Relaxed structures: Nb3Al8

In Nb3Al8, one Al atom in 24 (site 2 of 4) was replaced by Zn or Ge. All runs used one cell of 33 atoms, in which the atoms and the lattice relaxed.

Zn substituting for Al (site 2 of 4) in Nb3Al8 (C2/m), 1 in 24, relaxed in PBE:
33
Lattice="4.7639 5.7513 -0.0798 -4.7639 5.7513 0.0798 -2.1387 0 9.8054" pbc="T T T"
Nb -4.761 5.751 0.08
Al 1.995 5.751 0.842
Al -2.744 3.838 0.929
Al -2.744 7.665 0.929
Al -0.744 1.923 1.784
Zn -0.732 5.751 1.8
Al -0.744 9.58 1.784
Al 1.225 3.838 2.628
Al 1.225 7.665 2.628
Al -3.515 5.751 2.716
Nb 3.205 5.751 3.44
Nb -1.554 3.822 3.562
Nb -1.554 7.68 3.562
Al 0.375 1.914 4.414
Al 0.376 5.751 4.399
Al 0.375 9.589 4.414
Al -2.519 1.905 5.385
Al -2.528 5.751 5.387
Al -2.519 9.597 5.385
Nb -0.594 3.835 6.26
Nb -0.594 7.668 6.26
Nb -5.346 5.751 6.356
Al 1.389 5.751 7.086
Al -3.374 3.832 7.168
Al -3.374 7.67 7.168
Al -1.386 1.912 8.022
Al -1.399 5.751 8.027
Al -1.386 9.591 8.022
Al 0.615 3.833 8.884
Al 0.615 7.67 8.884
Al -4.135 5.751 8.977
Nb -2.136 3.821 9.792
Nb -2.136 7.682 9.792

Ge substituting for Al (site 2 of 4) in Nb3Al8 (C2/m), 1 in 24, relaxed in PBE:
33
Lattice="4.7685 5.7287 -0.0347 -4.7685 5.7287 0.0347 -2.0466 0 9.821" pbc="T T T"
Nb -0.016 3.856 0.027
Nb -0.016 7.601 0.027
Al -2.791 3.811 0.889
Al 2.043 5.729 0.881
Al -2.791 7.646 0.889
Al -0.743 1.913 1.787
Ge -0.75 5.729 1.786
Al -0.743 9.544 1.787
Al 1.284 3.806 2.685
Al -3.55 5.729 2.702
Al 1.284 7.651 2.685
Nb -1.53 3.857 3.46
Nb 3.233 5.729 3.486
Nb -1.53 7.6 3.46
Al 0.374 1.927 4.441
Al 0.374 9.531 4.441
Al 0.414 5.729 4.47
Al -2.41 1.938 5.382
Al -2.402 5.729 5.377
Al -2.41 9.52 5.382
Nb -0.495 3.824 6.329
Nb -5.277 5.729 6.333
Nb -0.495 7.633 6.329
Al -3.301 3.822 7.149
Al 1.474 5.729 7.122
Al -3.301 7.635 7.149
Al -1.318 1.919 8.031
Al -1.305 5.729 8.032
Al -1.318 9.538 8.031
Al 0.706 3.817 8.918
Al -4.093 5.729 8.93
Al 0.706 7.641 8.918
Nb 2.717 5.729 9.784
